Relaxed structures: MoO3

A uniaxial stress strained MoO3 along [010]. Positive strain is tensile. The atoms and the rest of the lattice relaxed, so that the only stress is the imposed one.

MoO3 (P21/m), -0.8% uniaxial strain along [010], relaxed in rVV10 (our DFT code):
{"group": "P2_1/m", "cell": {"a": 3.951, "b": 3.686, "c": 7.286, "beta": 103.25}, "sites": [["Mo", "2e", 0.3341, 0.75, 0.2884], ["O", "2e", 0.0955, 0.25, 0.6791], ["O", "2e", 0.274, 0.75, 0.0509], ["O", "2e", 0.4463, 0.25, 0.3674]]}

MoO3 (P21/m), -0.8% uniaxial strain along [010], relaxed in r2SCAN+rVV10 (our DFT code):
{"group": "P2_1/m", "cell": {"a": 3.913, "b": 3.647, "c": 7.117, "beta": 103.42}, "sites": [["Mo", "2e", 0.3317, 0.75, 0.2891], ["O", "2e", 0.0964, 0.25, 0.6787], ["O", "2e", 0.2728, 0.75, 0.0491], ["O", "2e", 0.4461, 0.25, 0.3683]]}

MoO3 (P21/m), +0.8% uniaxial strain along [010], relaxed in rVV10 (our DFT code):
{"group": "P2_1/m", "cell": {"a": 3.936, "b": 3.745, "c": 7.204, "beta": 103.48}, "sites": [["Mo", "2e", 0.3367, 0.75, 0.29], ["O", "2e", 0.0947, 0.25, 0.6769], ["O", "2e", 0.2736, 0.75, 0.0496], ["O", "2e", 0.4421, 0.25, 0.3657]]}

MoO3 (P21/m), +0.8% uniaxial strain along [010], relaxed in r2SCAN+rVV10 (our DFT code):
{"group": "P2_1/m", "cell": {"a": 3.899, "b": 3.706, "c": 7.038, "beta": 103.68}, "sites": [["Mo", "2e", 0.334, 0.75, 0.2905], ["O", "2e", 0.0957, 0.25, 0.6768], ["O", "2e", 0.2723, 0.75, 0.0475], ["O", "2e", 0.4418, 0.25, 0.3665]]}

MoO3 (P21/m), +1.6% uniaxial strain along [010], relaxed in rVV10 (our DFT code):
{"group": "P2_1/m", "cell": {"a": 3.929, "b": 3.775, "c": 7.166, "beta": 103.61}, "sites": [["Mo", "2e", 0.338, 0.75, 0.2907], ["O", "2e", 0.0943, 0.25, 0.6759], ["O", "2e", 0.2734, 0.75, 0.0489], ["O", "2e", 0.4401, 0.25, 0.3649]]}

MoO3 (P21/m), +1.6% uniaxial strain along [010], relaxed in r2SCAN+rVV10 (our DFT code):
{"group": "P2_1/m", "cell": {"a": 3.894, "b": 3.736, "c": 7.001, "beta": 103.8}, "sites": [["Mo", "2e", 0.335, 0.75, 0.2912], ["O", "2e", 0.0953, 0.25, 0.676], ["O", "2e", 0.2722, 0.75, 0.0469], ["O", "2e", 0.4398, 0.25, 0.3656]]}

MoO3 (P21/m), +1.6% uniaxial strain along [010], relaxed in LDA (CP2K):
{"group": "P2_1/m", "cell": {"a": 3.802, "b": 3.745, "c": 6.893, "beta": 104.15}, "sites": [["Mo", "2e", 0.3514, 0.75, 0.2891], ["O", "2e", 0.0959, 0.25, 0.6724], ["O", "2e", 0.269, 0.75, 0.0377], ["O", "2e", 0.44, 0.25, 0.3631]]}

MoO3 (P21/m), +1.6% uniaxial strain along [010], other dimensions held, relaxed in rVV10 (our DFT code):
{"group": "P2_1/m", "cell": {"a": 3.944, "b": 3.775, "c": 7.243, "beta": 103.36}, "sites": [["Mo", "2e", 0.3379, 0.75, 0.2929], ["O", "2e", 0.0933, 0.25, 0.6749], ["O", "2e", 0.2764, 0.75, 0.0539], ["O", "2e", 0.4408, 0.25, 0.3665]]}

MoO3 (P21/m), +1.6% uniaxial strain along [010], other dimensions held, relaxed in r2SCAN+rVV10 (our DFT code):
{"group": "P2_1/m", "cell": {"a": 3.906, "b": 3.736, "c": 7.077, "beta": 103.56}, "sites": [["Mo", "2e", 0.3351, 0.75, 0.2933], ["O", "2e", 0.0944, 0.25, 0.6748], ["O", "2e", 0.2749, 0.75, 0.0519], ["O", "2e", 0.4402, 0.25, 0.3671]]}
